Relaxed structures: Ga2Al2N2AsP

In Ga2Al2N2AsP, one P atom in 4 was replaced by C, Si or Sb. All runs used one cell of 32 atoms, in which the atoms and the lattice relaxed.

C substituting for P in Ga2Al2N2AsP (P2), 1 in 4, relaxed in r2SCAN:
32
Lattice="4.8979 4.9879 -4.9121 4.8979 -4.9879 4.9121 -4.8979 -5.0122 -4.9361" pbc="T T T"
N 1.255 -2.45 -7.439
Al 2.419 -3.41 -6.213
Ga -0.045 -1.527 -6.135
Al 2.485 1.588 -6.113
Al -2.603 -3.693 -6.005
N 3.636 -2.566 -4.966
N -1.32 -2.578 -4.923
P 1.253 -0.012 -4.924
N 3.636 2.542 -4.882
Ga 5.08 -3.784 -3.857
Ga 0.028 -3.502 -3.67
Al 2.485 -1.612 -3.735
Ga 4.924 1.5 -3.722
As -1.266 -5.019 -2.454
As 3.624 -4.973 -2.485
N 6.195 -2.559 -2.482
N 1.297 -2.453 -2.454
As 3.632 0.007 -2.482
Ga 4.926 -1.51 -1.266
Ga 0.026 -6.512 -1.214
Al 2.425 -3.407 -1.22
Ga 0.182 -1.229 -1.079
P 1.276 -5 -0.012
N 3.578 -2.435 -0.013
C 1.301 0 0
P 6.167 0 0
Al 2.295 -1.319 1.069
Al 2.425 -6.593 1.196
Ga 4.853 -3.485 1.199
Al 7.317 -1.602 1.277
As 3.624 -5.027 2.461
N 6.152 -2.562 2.503

C substituting for P in Ga2Al2N2AsP (P2), 1 in 4, relaxed in PBE:
32
Lattice="4.9373 5.0429 -4.9495 4.9373 -5.0429 4.9495 -4.9373 -5.0734 -4.9798" pbc="T T T"
N 1.269 -2.48 -7.505
Al 2.436 -3.444 -6.265
Ga -0.045 -1.546 -6.186
Al 2.505 1.611 -6.158
Al -2.625 -3.737 -6.053
N -1.337 -2.614 -4.967
N 3.661 -2.601 -5.01
P 1.271 -0.015 -4.965
N 3.661 2.571 -4.919
Ga 5.128 -3.837 -3.889
Al 2.505 -1.642 -3.771
Ga 4.968 1.515 -3.756
Ga 0.031 -3.546 -3.703
As -1.284 -5.079 -2.473
As 3.639 -5.029 -2.508
N 6.249 -2.593 -2.504
N 1.311 -2.48 -2.476
As 3.653 0.006 -2.507
Ga 4.969 -1.527 -1.276
Ga 0.031 -6.589 -1.224
Al 2.441 -3.439 -1.227
Ga 0.19 -1.236 -1.091
P 1.296 -5.058 -0.015
N 3.601 -2.46 -0.013
C 1.319 0 0
P 6.227 0 0
Al 2.313 -1.337 1.074
Al 2.441 -6.678 1.196
Ga 4.893 -3.527 1.206
Al 7.373 -1.629 1.286
As 3.639 -5.087 2.477
N 6.207 -2.594 2.525

Si substituting for P in Ga2Al2N2AsP (P2), 1 in 4, relaxed in r2SCAN:
32
Lattice="4.9438 5.0877 -4.9715 4.9438 -5.0877 4.9715 -4.9438 -5.0933 -4.977" pbc="T T T"
Al 2.45 -3.518 -6.181
Al -2.487 -3.41 -6.204
Ga 0.042 -1.482 -6.199
Al 2.433 1.579 -6.2
N -1.27 -2.507 -4.972
N 3.622 -2.516 -4.979
P 1.29 -0.003 -4.974
N 3.622 2.51 -4.97
Ga 0.018 -3.606 -3.769
Ga 4.978 -3.533 -3.779
Al 2.433 -1.585 -3.748
Ga 4.94 1.478 -3.734
N 1.288 -7.599 -2.513
As -1.324 -5.085 -2.528
As 3.689 -5.1 -2.519
N 1.293 -2.581 -2.512
N 6.236 -2.512 -2.465
N 6.232 2.506 -2.464
As 3.62 -0.008 -2.449
Ga -0.003 -6.571 -1.243
Al 2.469 -3.508 -1.248
Ga 0.034 -1.56 -1.198
Ga 4.962 -1.487 -1.208
P 1.282 -5.091 -0.003
N 3.674 -2.586 -0.005
Si 1.309 0 0
P 6.219 0 0
Al 2.469 -6.673 1.242
Ga 4.985 -3.611 1.222
Al 2.457 -1.684 1.227
Al 7.394 -1.575 1.204
As 3.689 -5.081 2.513

Si substituting for P in Ga2Al2N2AsP (P2), 1 in 4, relaxed in PBE:
32
Lattice="4.9728 5.1635 -5.0029 4.9728 -5.1635 5.0029 -4.9728 -5.1717 -5.011" pbc="T T T"
Al 2.462 -3.566 -6.215
Al -2.508 -3.43 -6.238
Ga 0.05 -1.502 -6.238
Al 2.44 1.609 -6.24
N 3.638 -2.551 -5.011
N -1.281 -2.539 -5.002
P 1.312 -0.004 -5.007
N 3.638 2.542 -5.003
Ga 0.02 -3.664 -3.8
Ga 5.016 -3.57 -3.814
Al 2.44 -1.618 -3.774
Ga 4.963 1.49 -3.753
As -1.362 -5.161 -2.567
As 3.715 -5.182 -2.551
N 1.299 -7.708 -2.533
N 1.305 -2.627 -2.528
N 6.278 -2.545 -2.483
N 6.272 2.537 -2.478
As 3.611 -0.01 -2.444
Ga -0.01 -6.662 -1.258
Al 2.487 -3.563 -1.26
Ga 0.043 -1.602 -1.197
Ga 4.993 -1.507 -1.211
P 1.296 -5.168 -0.004
N 3.692 -2.633 -0.009
Si 1.338 0 0
P 6.266 0 0
Ga 5.023 -3.669 1.227
Al 2.465 -1.742 1.227
Al 7.435 -1.605 1.204
Al 2.487 -6.773 1.252
As 3.715 -5.153 2.543

Sb substituting for P in Ga2Al2N2AsP (P2), 1 in 4, relaxed in r2SCAN:
32
Lattice="5.0202 5.0355 -5.0504 5.0202 -5.0355 5.0504 -5.0202 -5.0393 -5.0541" pbc="T T T"
Al -2.443 -3.319 -6.381
Al 2.498 -3.483 -6.258
Ga 0.056 -1.457 -6.301
Al 2.462 1.554 -6.305
N -1.279 -2.476 -5.056
P 1.306 -0.002 -5.052
N 3.666 2.476 -5.068
N 3.666 -2.48 -5.036
Ga 0.014 -3.583 -3.834
Al 2.462 -1.558 -3.799
Ga 5.041 1.454 -3.809
Ga 4.95 -3.431 -3.723
N 1.308 -2.56 -2.558
As 3.706 -5.053 -2.516
As -1.305 -5.043 -2.531
N 6.329 -2.48 -2.496
As 3.715 0.003 -2.523
N 6.35 2.474 -2.481
Ga -0.07 -1.608 -1.331
Ga 0.02 -6.493 -1.245
Al 2.493 -3.473 -1.247
Ga 5.034 -1.457 -1.221
P 1.304 -5.037 -0.002
N 3.741 -2.563 0.002
Sb 1.303 0 0
P 6.315 0 0
Al 2.493 -6.602 1.244
Ga 5.076 -3.582 1.247
Al 7.518 -1.556 1.204
Al 2.577 -1.72 1.327
As 3.706 -5.022 2.513
N 6.35 -2.474 2.481

Sb substituting for P in Ga2Al2N2AsP (P2), 1 in 4, relaxed in PBE:
32
Lattice="5.0531 5.1071 -5.0853 5.0531 -5.1071 5.0853 -5.0531 -5.1132 -5.0913" pbc="T T T"
Al -2.459 -3.343 -6.426
Al 2.512 -3.528 -6.296
Ga 0.063 -1.476 -6.344
Al 2.473 1.582 -6.35
N -1.291 -2.51 -5.09
N 3.684 -2.514 -5.07
P 1.329 -0.003 -5.088
N 3.684 2.508 -5.106
Ga 0.017 -3.64 -3.865
Al 2.473 -1.588 -3.827
Ga 5.071 1.47 -3.833
Ga 4.981 -3.471 -3.749
N 1.344 -7.618 -2.596
As -1.335 -5.115 -2.561
N 1.323 -2.6 -2.576
As 3.725 -5.132 -2.54
N 6.376 -2.513 -2.515
As 3.718 0.002 -2.53
N 6.397 2.505 -2.496
Ga 0.018 -6.583 -1.258
Al 2.512 -3.516 -1.258
Ga -0.072 -1.643 -1.342
Ga 5.07 -1.473 -1.226
P 1.324 -5.11 -0.003
N 3.762 -2.604 -0.001
Sb 1.322 0 0
P 6.368 0 0
Al 7.566 -1.586 1.205
Al 2.512 -6.705 1.252
Ga 5.116 -3.637 1.253
Al 2.594 -1.77 1.335
As 3.725 -5.088 2.534
